Relaxed structures: MnS

One point defect at a time was put into MnS: S vacancy; Mn vacancy. The perfect cell has 32 atoms. Its lattice was held, and the atoms relaxed.

MnS (Fm-3m), spin-polarized, relaxed in LDA (VASP):
{"group": "Fm-3m", "cell": {"a": 4.782}, "sites": [["Mn", "4a", 0, 0, 0], ["S", "4b", 0, 0, 0.5]]}

A neutral S vacancy in MnS (Fm-3m), 32-atom cell, spin-polarized, relaxed in LDA (VASP):
{"group": "Im-3m", "cell": {"a": 9.564}, "sites": [["Mn", "8c", 0.25, 0.25, 0.25], ["Mn", "12d", 0, 0.25, 0.5], ["Mn", "12e", 0, 0, 0.1885], ["S", "6b", 0, 0, 0.5], ["S", "24h", 0, 0.244, 0.244]]}

A neutral Mn vacancy in MnS (Fm-3m), 32-atom cell, spin-polarized, relaxed in LDA (VASP):
{"group": "Im-3m", "cell": {"a": 9.564}, "sites": [["Mn", "6b", 0, 0, 0.5], ["Mn", "24h", 0, 0.247, 0.247], ["S", "8c", 0.25, 0.25, 0.25], ["S", "12d", 0, 0.25, 0.5], ["S", "12e", 0, 0, 0.2559]]}
